Relaxed structures: YAu6Al

One point defect at a time was put into YAu6Al: Al vacancy; Y vacancy; Au-on-Y antisite. The perfect cell has 32 atoms. Its lattice was held, and the atoms relaxed.

YAu6Al (C2/m), relaxed in r2SCAN:
{"group": "C2/m", "cell": {"a": 9.305, "b": 4.365, "c": 7.884, "beta": 113.89}, "sites": [["Al", "2c", 0, 0, 0.5], ["Au", "4i", 0.019, 0.5, 0.7288], ["Au", "4i", 0.2222, 0, 0.3813], ["Au", "4i", 0.2469, 0.5, 0.1434], ["Y", "2a", 0, 0, 0]]}

A neutral Al vacancy in YAu6Al (C2/m), 32-atom cell, relaxed in PBEsol:
{"group": "C2/m", "cell": {"a": 15.714, "b": 8.603, "c": 9.228, "beta": 114.22}, "sites": [["Al", "2b", 0, 0.5, 0], ["Al", "4h", 0, 0.2484, 0.5], ["Au", "4i", 0.0542, 0.5, 0.7712], ["Au", "4i", 0.064, 0, 0.7787], ["Au", "4i", 0.1129, 0.5, 0.5169], ["Au", "4i", 0.1161, 0, 0.5118], ["Au", "4i", 0.174, 0.5, 0.2527], ["Au", "4i", 0.184, 0, 0.2494], ["Au", "8j", 0.0591, 0.2404, 0.2676], ["Au", "8j", 0.1169, 0.246, 0.0146], ["Au", "8j", 0.178, 0.2503, 0.75], ["Y", "4f", 0.25, 0.25, 0.5], ["Y", "4i", 0.2445, 0.5, 0.0016]]}

A neutral Al vacancy in YAu6Al (C2/m), 32-atom cell, relaxed in r2SCAN:
{"group": "C2/m", "cell": {"a": 15.769, "b": 8.729, "c": 9.305, "beta": 113.89}, "sites": [["Al", "2b", 0, 0.5, 0], ["Al", "4h", 0, 0.2633, 0.5], ["Au", "4i", 0.0529, 0, 0.8413], ["Au", "4i", 0.0557, 0.5, 0.7576], ["Au", "4i", 0.0944, 0, 0.5008], ["Au", "4i", 0.1294, 0.5, 0.5307], ["Au", "4i", 0.1648, 0, 0.2471], ["Au", "4i", 0.1878, 0.5, 0.2545], ["Au", "8j", 0.0587, 0.2553, 0.2727], ["Au", "8j", 0.1194, 0.2611, 0.0231], ["Au", "8j", 0.1696, 0.2275, 0.7473], ["Y", "4f", 0.25, 0.25, 0.5], ["Y", "4i", 0.2465, 0.5, 0.9796]]}

A neutral Y vacancy in YAu6Al (C2/m), 32-atom cell, relaxed in PBEsol:
{"group": "C2/m", "cell": {"a": 15.714, "b": 8.603, "c": 9.228, "beta": 114.22}, "sites": [["Al", "4f", 0.25, 0.25, 0.5], ["Al", "4i", 0.2404, 0.5, 0.9641], ["Au", "4i", 0.0392, 0, 0.7856], ["Au", "4i", 0.0608, 0.5, 0.7306], ["Au", "4i", 0.129, 0, 0.1406], ["Au", "4i", 0.1381, 0.5, 0.4813], ["Au", "4i", 0.1477, 0, 0.4791], ["Au", "4i", 0.2033, 0.5, 0.2132], ["Au", "8j", 0.076, 0.2628, 0.2513], ["Au", "8j", 0.1332, 0.2585, 0.9689], ["Au", "8j", 0.1986, 0.2775, 0.7273], ["Y", "2b", 0, 0.5, 0], ["Y", "4h", 0, 0.2295, 0.5]]}

A neutral Y vacancy in YAu6Al (C2/m), 32-atom cell, relaxed in r2SCAN:
{"group": "C2/m", "cell": {"a": 15.769, "b": 8.729, "c": 9.305, "beta": 113.89}, "sites": [["Al", "4f", 0.25, 0.25, 0.5], ["Al", "4i", 0.2292, 0.5, 0.9403], ["Au", "4i", 0.0318, 0, 0.7781], ["Au", "4i", 0.0547, 0.5, 0.721], ["Au", "4i", 0.1282, 0, 0.128], ["Au", "4i", 0.1426, 0.5, 0.4767], ["Au", "4i", 0.1524, 0, 0.4872], ["Au", "4i", 0.2074, 0.5, 0.197], ["Au", "8j", 0.0816, 0.2608, 0.252], ["Au", "8j", 0.1296, 0.258, 0.9609], ["Au", "8j", 0.197, 0.2768, 0.7232], ["Y", "2b", 0, 0.5, 0], ["Y", "4h", 0, 0.2273, 0.5]]}

A neutral Au-on-Y antisite in YAu6Al (C2/m), 32-atom cell, relaxed in PBEsol:
{"group": "C2/m", "cell": {"a": 15.714, "b": 8.603, "c": 9.228, "beta": 114.22}, "sites": [["Al", "4f", 0.25, 0.25, 0.5], ["Al", "4i", 0.2413, 0.5, 0.9948], ["Au", "2a", 0, 0, 0], ["Au", "4i", 0.0669, 0, 0.7538], ["Au", "4i", 0.0675, 0.5, 0.7438], ["Au", "4i", 0.1363, 0, 0.4858], ["Au", "4i", 0.1365, 0.5, 0.4887], ["Au", "4i", 0.1857, 0, 0.2129], ["Au", "4i", 0.1897, 0.5, 0.2301], ["Au", "8j", 0.0714, 0.2459, 0.2488], ["Au", "8j", 0.132, 0.2521, 0.9823], ["Au", "8j", 0.1911, 0.2499, 0.7303], ["Y", "2b", 0, 0.5, 0], ["Y", "4h", 0, 0.2457, 0.5]]}

A neutral Au-on-Y antisite in YAu6Al (C2/m), 32-atom cell, relaxed in r2SCAN:
{"group": "C2/m", "cell": {"a": 15.769, "b": 8.729, "c": 9.305, "beta": 113.89}, "sites": [["Al", "4f", 0.25, 0.25, 0.5], ["Al", "4i", 0.2192, 0.5, 0.9524], ["Au", "2a", 0, 0, 0], ["Au", "4i", 0.053, 0.5, 0.7267], ["Au", "4i", 0.0647, 0, 0.75], ["Au", "4i", 0.1433, 0, 0.4921], ["Au", "4i", 0.1444, 0.5, 0.481], ["Au", "4i", 0.183, 0, 0.207], ["Au", "4i", 0.1962, 0.5, 0.2078], ["Au", "8j", 0.0766, 0.2465, 0.2529], ["Au", "8j", 0.1282, 0.2488, 0.9762], ["Au", "8j", 0.1897, 0.2581, 0.728], ["Y", "2b", 0, 0.5, 0], ["Y", "4h", 0, 0.24, 0.5]]}
